Relaxed structures: WAlO4

Biaxial strain was applied to WAlO4 in the (100) plane. Positive strain is tensile. The atoms and the rest of the lattice relaxed, so that the only stress is the imposed one.

WAlO4 (C2/m), +1% biaxial strain in the (100) plane, relaxed in HSE06 (VASP):
{"group": "C2/m", "cell": {"a": 9.017, "b": 5.771, "c": 4.602, "beta": 92.3}, "sites": [["Al", "4i", 0.2388, 0.5, 0.511], ["O", "4i", 0.0981, 0.5, 0.8045], ["O", "4i", 0.1162, 0, 0.7821], ["O", "8j", 0.1492, 0.2453, 0.3042], ["W", "4g", 0, 0.2272, 0]]}

WAlO4 (C2/m), +1% biaxial strain in the (100) plane, relaxed in PBEsol (VASP):
{"group": "C2/m", "cell": {"a": 9.034, "b": 5.784, "c": 4.614, "beta": 92.17}, "sites": [["Al", "4i", 0.2392, 0.5, 0.5109], ["O", "4i", 0.099, 0.5, 0.8049], ["O", "4i", 0.1171, 0, 0.7821], ["O", "8j", 0.1487, 0.2457, 0.3056], ["W", "4g", 0, 0.2281, 0]]}

WAlO4 (C2/m), +1% biaxial strain in the (100) plane, relaxed in r2SCAN (VASP):
{"group": "C2/m", "cell": {"a": 9.032, "b": 5.788, "c": 4.611, "beta": 92.24}, "sites": [["Al", "4i", 0.2392, 0.5, 0.5106], ["O", "4i", 0.0991, 0.5, 0.8036], ["O", "4i", 0.1171, 0, 0.7811], ["O", "8j", 0.1493, 0.2455, 0.3055], ["W", "4g", 0, 0.2277, 0]]}

WAlO4 (C2/m), +2% biaxial strain in the (100) plane, relaxed in HSE06 (VASP):
{"group": "C2/m", "cell": {"a": 8.931, "b": 5.829, "c": 4.647, "beta": 92.25}, "sites": [["Al", "4i", 0.2384, 0, 0.5111], ["O", "4i", 0.0988, 0, 0.8078], ["O", "4i", 0.1176, 0.5, 0.7857], ["O", "8j", 0.1482, 0.2552, 0.3059], ["W", "4g", 0, 0.2732, 0]]}

WAlO4 (C2/m), +2% biaxial strain in the (100) plane, relaxed in PBEsol (VASP):
{"group": "C2/m", "cell": {"a": 8.945, "b": 5.841, "c": 4.66, "beta": 92.1}, "sites": [["Al", "4i", 0.2388, 0, 0.5109], ["O", "4i", 0.0996, 0, 0.8082], ["O", "4i", 0.1184, 0.5, 0.7855], ["O", "8j", 0.1479, 0.2549, 0.3072], ["W", "4g", 0, 0.2724, 0]]}

WAlO4 (C2/m), +2% biaxial strain in the (100) plane, relaxed in r2SCAN (VASP):
{"group": "C2/m", "cell": {"a": 8.944, "b": 5.845, "c": 4.656, "beta": 92.18}, "sites": [["Al", "4i", 0.2388, 0, 0.5106], ["O", "4i", 0.0998, 0, 0.8068], ["O", "4i", 0.1185, 0.5, 0.7845], ["O", "8j", 0.1483, 0.255, 0.3073], ["W", "4g", 0, 0.2727, 0]]}

WAlO4 (C2/m), +3% biaxial strain in the (100) plane, relaxed in HSE06 (VASP):
{"group": "C2/m", "cell": {"a": 8.846, "b": 5.886, "c": 4.693, "beta": 92.2}, "sites": [["Al", "4i", 0.238, 0, 0.5112], ["O", "4i", 0.0992, 0, 0.8103], ["O", "4i", 0.1187, 0.5, 0.7886], ["O", "8j", 0.1475, 0.2558, 0.3071], ["W", "4g", 0, 0.2735, 0]]}

WAlO4 (C2/m), +3% biaxial strain in the (100) plane, relaxed in PBEsol (VASP):
{"group": "C2/m", "cell": {"a": 8.857, "b": 5.898, "c": 4.705, "beta": 92.05}, "sites": [["Al", "4i", 0.2385, 0, 0.5109], ["O", "4i", 0.1, 0, 0.8109], ["O", "4i", 0.1194, 0.5, 0.7883], ["O", "8j", 0.1473, 0.2553, 0.3082], ["W", "4g", 0, 0.2727, 0]]}

WAlO4 (C2/m), +3% biaxial strain in the (100) plane, relaxed in r2SCAN (VASP):
{"group": "C2/m", "cell": {"a": 8.858, "b": 5.902, "c": 4.702, "beta": 92.12}, "sites": [["Al", "4i", 0.2385, 0, 0.5106], ["O", "4i", 0.1003, 0, 0.8095], ["O", "4i", 0.1197, 0.5, 0.7876], ["O", "8j", 0.1475, 0.2555, 0.3086], ["W", "4g", 0, 0.273, 0]]}

WAlO4 (C2/m), +3% biaxial strain in the (100) plane, other dimensions held, relaxed in HSE06 (VASP):
{"group": "C2/m", "cell": {"a": 9.107, "b": 5.886, "c": 4.693, "beta": 92.43}, "sites": [["Al", "4i", 0.2384, 0, 0.5116], ["O", "4i", 0.0966, 0, 0.8074], ["O", "4i", 0.1147, 0.5, 0.7856], ["O", "8j", 0.1489, 0.2554, 0.303], ["W", "4g", 0, 0.2733, 0]]}

WAlO4 (C2/m), +3% biaxial strain in the (100) plane, other dimensions held, relaxed in PBEsol (VASP):
{"group": "C2/m", "cell": {"a": 9.131, "b": 5.898, "c": 4.705, "beta": 92.31}, "sites": [["Al", "4i", 0.239, 0, 0.511], ["O", "4i", 0.0971, 0, 0.8072], ["O", "4i", 0.1153, 0.5, 0.7847], ["O", "8j", 0.149, 0.2551, 0.3036], ["W", "4g", 0, 0.2725, 0]]}

WAlO4 (C2/m), +3% biaxial strain in the (100) plane, other dimensions held, relaxed in r2SCAN (VASP):
{"group": "C2/m", "cell": {"a": 9.123, "b": 5.902, "c": 4.702, "beta": 92.38}, "sites": [["Al", "4i", 0.239, 0, 0.5108], ["O", "4i", 0.0976, 0, 0.8062], ["O", "4i", 0.1157, 0.5, 0.7841], ["O", "8j", 0.1492, 0.2552, 0.3042], ["W", "4g", 0, 0.2728, 0]]}
